Na2PbGeTeSe3 (Cm)

Na2PbGeTeSe3 was derived from Na2PbGeSe4 (Cm) by replacing 25% of the Se by Te in an ordered pattern.

Method
r2SCAN: meta-GGA DFT (our DFT code), gave the structure
HSE06: hybrid DFT (our DFT code), at the r2SCAN geometry
PBEsol: plane-wave DFT (our DFT code), relaxed for itself

Computing times, on virtual CPUs of a shared Intel Xeon server
Method | k-points | One run
r2SCAN (our DFT code) | 5×5×5 | 2.5 min on 2 CPUs
PBEsol (our DFT code) | 5×5×5 | 2.9 min on 1 CPU
r2SCAN+rVV10 (our DFT code) | 5×5×5 | 2.5 min on 1 CPU
TASK (GPAW) | 5×5×5 | not given
HSE06 (our DFT code) | 3×3×3 | 3.7 min on 1 CPU
One run is the wall time to compute the 8-atom cell from scratch, at fixed geometry with those k-points, plus any analysis of its bands, orbitals and charges, which differs between methods.

Spin-orbit coupling is left out of the properties listed below, though the crystal holds Pb and Te.

Structure
{"space_group": "Cm (No. 8)", "abc_angstrom": [7.644, 10.296, 6.501], "angles": [90, 122.14, 90], "sites": [["Na", "4b", 0.4811, 0.2684, 0.0099], ["Ge", "2a", 0.2773, 0, 0.521], ["Te", "2a", 0.6551, 0, 0.9076], ["Se", "2a", 0.2841, 0, 0.1631], ["Se", "4b", 0.1013, 0.1868, 0.5294], ["Pb", "2a", 0.763, 0, 0.4599]]}

Ge has 3 Se at 2.35 to 2.36 and 1 Te at 2.63 Å.

Properties
Property | Method and value
Band gap (eV) | r2SCAN gives 1.57, HSE06 gives 2.00, PBEsol gives 1.12
Formation energy (eV/atom) | r2SCAN gives −0.762, PBEsol gives −0.617
Volume per atom (Å³) | r2SCAN gives 27.08, PBEsol gives 25.97
Mean static permittivity | r2SCAN gives 30.8
Bulk modulus (GPa) | PBEsol gives 28
Harmonic-mean electron mass (m_e) | r2SCAN gives 0.410, PBEsol gives 0.379

In r2SCAN the gap is indirect; the valence edge is mainly Se p and Te p; the conduction edge is mainly Pb p and Se p.

Stability
At 0 K, r2SCAN finds no imaginary vibration at the zone centre, though the machine-learned potential PET-MAD-S 1.6 finds almost no stiffness against one strain.